Crystal record: Au3NiCu4Sn4 (Amm2)

Au3NiCu4Sn4 was modelled from Au3AgCu4Sn4 (Amm2; itself made from CuAuSn by substitution) by replacing Ag by Ni.

Method
The geometry is from PBEsol (VASP, 500 eV cutoff) under symmetry constraints. Values from the machine-learned potential SevenNet-l3i5 follow a separate relaxation.

Computing times, on virtual CPUs of a shared server
Method | k-points | One run
PBEsol (VASP) | 6×6×6 | 3.2 min on 6 CPUs
r2SCAN (VASP) | 6×6×6 | 6.7 min on 12 CPUs
SevenNet-l3i5 | n/a | under 1 s on 1 CPU
One run is the wall time to compute the 12-atom cell from scratch, at fixed geometry with those k-points, plus any analysis of its bands, orbitals and charges, which differs between methods.

The density of states is a broadened average over interpolated bands, and can be 20% or more from the value at the Fermi level itself. The properties listed below are for a state with no moment on Ni.

Properties
Property | PBEsol | SevenNet-l3i5
Formation energy (eV/atom) | −0.115 | −0.080
Volume per atom (Å³) | 16.94 | 17.98
Bulk modulus (GPa) | n/a | 98
Density of states within 0.4 eV of E_F (states/eV per atom) | 0.33 | n/a

It has no band gap in PBEsol.

Stability
At 0 K, SevenNet-l3i5 finds no imaginary vibration in a supercell of 24 atoms.

Structure
The crystal is orthorhombic (Amm2). Its primitive cell in POSCAR format:
Au3NiCu4Sn4
1.0
5.644 0 0
0 2.8105 6.4086
0 -2.8105 6.4086
Cu Ni Sn Au
4 1 4 3
Direct
0.7637 0.7568 0.2351
0.7637 0.2351 0.7568
0.2363 0.2351 0.7568
0.2363 0.7568 0.2351
0 0.8697 0.8697
0 0.3467 0.3467
0 0.6714 0.6714
0.5 0.8415 0.8415
0.5 0.1566 0.1566
0 0.1354 0.1354
0.5 0.6236 0.6236
0.5 0.3713 0.3713